Crystal record: Sc2Nb2O7 (C2/m)

Sc2Nb2O7 was modelled from Sc2V2O7 (C2/m) by replacing V by Nb.

The geometry is from r2SCAN (our DFT code, 500 eV cutoff) under symmetry constraints. Values from PBEsol (our DFT code), the machine-learned potential PET-OMat-S and the hybrid HSE06 (our DFT code) follow a separate relaxation.

Computing times, on virtual CPUs of a shared AMD EPYC server
Method | k-points | One run
r2SCAN (our DFT code) | 6×6×6 | 50 s on 1 CPU
PBEsol (our DFT code) | 6×6×6 | 30 s on 1 CPU
LAK (VASP) | 6×6×6 | not given
HSE06 (our DFT code) | 6×6×6 | 52 s on 4 CPUs
HISS (our DFT code) | 6×6×6 | 54 s on 4 CPUs
PET-OMat-S | n/a | under 1 s on 1 CPU
PBEsol+DMFT (w2dynamics) | 8×8×6 | not given
One run is the wall time to compute the 11-atom cell from scratch, at fixed geometry with those k-points, plus any analysis of its bands, orbitals and charges, which differs between methods. DMFT's k-points and times are for primitive cells, which can have fewer atoms, and one run covers its bands and all the iterations of its loop.

The density of states is a broadened average over interpolated bands, and can be 20% or more from the value at the Fermi level itself.

data_Sc2Nb2O7
_symmetry_space_group_name_H-M 'C2/m'
_symmetry_Int_Tables_number 12
_cell_length_a 6.206
_cell_length_b 9.017
_cell_length_c 5.497
_cell_angle_alpha 90
_cell_angle_beta 101.3
_cell_angle_gamma 90
loop_
_atom_site_label
_atom_site_fract_x
_atom_site_fract_y
_atom_site_fract_z
O1 0 0 0.5
O2 0.584 0 0.2395
O3 0.2366 0.182 0.2086
Sc1 0 0.3164 0
Nb1 0.2747 0 0.3933

At 0 K, r2SCAN finds no imaginary vibration at the zone centre.

Property | Method and value
Formation energy (eV/atom) | r2SCAN gives −3.171, PBEsol gives −2.982, HSE06 gives −3.059
Volume per atom (Å³) | r2SCAN gives 13.71, PBEsol gives 13.56, PET-OMat-S gives 14.21, HSE06 gives 13.63
Bulk modulus (GPa) | PBEsol gives 135, PET-OMat-S gives 125, HSE06 gives 149
Density of states within 0.4 eV of E_F (states/eV per atom) | r2SCAN gives 0.25, PBEsol gives 0.28
Shear modulus (GPa) | PBEsol gives 48, PET-OMat-S gives 48, HSE06 gives 57
Debye temperature from elasticity (K) | PBEsol gives 468, PET-OMat-S gives 469, HSE06 gives 508

It has no band gap in r2SCAN, and the states at the Fermi level are mainly Nb d and O p. Dynamical mean-field theory (PBEsol+DMFT in w2dynamics; U = 3.1 eV and J = 0.48 eV on Nb d; a static U of 8 eV on O p) describes the paramagnet at 600 K. Such results depend on U and J, and some true Mott insulators stay metals. The paramagnet is a Fermi liquid. It has a mass enhancement of 1.2 and no large unscreened d moment.